LiPd2FeO4 (P4/nmm)

The starting structure is that of LiPd2BiO4 (P4/nmm), with Bi replaced by Fe.

Method
VASP relaxed the atoms and the lattice in PBE+U, with PBE PAW potentials (Li_sv, O, Fe_pv, Pd), a 520 eV cutoff, Gaussian smearing of 0.05 eV, U = 5.3 eV on Fe d and 3×3×6 k-points along the computed cell's own vectors. r2SCAN was run once at that geometry, with no U, from the same starting spins. The spins are collinear and spin–orbit coupling is left out, so no moment has an orbital part. An atom's moment is the part within a sphere round it, so the atoms' moments needn't add up to the cell's. In a test, such moments on V to Ni lay typically 0.2 to 0.4 μB from measured ordered moments. In a test, a search of spin orders like the one below ended with antiparallel spins for three in four known antiferromagnets, and with parallel ones for seven in eight ferromagnets.

Computing times, on virtual CPUs of a shared Intel Xeon server
Method | k-points | Work | Runs | Total CPU time
PBE+U (VASP) | 3×3×6 | 1 cell of 16 atoms, relaxed | 9 | 30 min
r2SCAN (VASP) | 3×3×6 | 1 cell of 16 atoms, fixed geometry | 1 | 12 min
A total includes any relaxation, mostly from another method's geometry, and further runs for band edges, spin states, other properties or references, whose cells and meshes can differ.

The PBE+U formation energy is against the pure elements, each relaxed by the same method but with no U on Fe. It includes the fitted corrections of Wang et al. (2021) that the Materials Project uses: −0.687 eV for each O and −2.256 eV for each Fe. In a test on known compounds, such values lay typically 0.05 eV per atom from measured enthalpies, and over 0.18 in one case of ten. It doesn't show whether the crystal is stable against other compounds.

Results
Net spin moment of the 16-atom cell: PBE+U gives 0.00 μB, r2SCAN gives 0.00 μB
Formation energy: PBE+U gives −1.256 eV/atom
Volume: PBE+U gives 12.59 Å³ per atom

In PBE+U the state given has antiparallel spins that cancel, and a gap at the computed k-points. Its spins started with sizes of 5 μB on Fe. The crystal was first relaxed from a start with parallel spins, and one other pattern of signs was then tried at that geometry. That lay 11 meV per atom of Fe below the first state, so it was relaxed in its turn and is the one given. The first had parallel spins, with a net moment of 10.00 μB for this cell. An order that wasn't tried may lie lower. The relaxation kept the symmetry of the atoms and their starting spins. Any distortions of under 0.02 Å were then averaged out.

Structure
The crystal is tetragonal (P4/nmm). Its 16-atom cell in fractional coordinates:
a, b, c = 6.926, 6.926, 4.198 Å; α, β, γ = 90°, 90°, 90°
Li 0 0 0.5
Li 0.5 0.5 0.5
O 0.2329 0 0.7503
O 0 0.7671 0.2497
O 0.7671 0 0.7503
O 0.2671 0.5 0.2497
O 0 0.2329 0.2497
O 0.5 0.2671 0.7503
O 0.7329 0.5 0.2497
O 0.5 0.7329 0.7503
Fe 0 0.5 0.4137
Fe 0.5 0 0.5863
Pd 0.25 0.25 0
Pd 0.25 0.75 0
Pd 0.75 0.75 0
Pd 0.75 0.25 0

Spin moments in μB, in the same order of atoms:
PBE+U: 0.00 0.00 −0.12 0.12 −0.12 0.12 0.12 −0.12 0.12 −0.12 4.17 −4.17 0.00 0.00 0.00 0.00
r2SCAN: 0.00 0.00 −0.16 0.16 −0.16 0.16 0.16 −0.16 0.16 −0.16 3.94 −3.94 0.00 0.00 0.00 0.00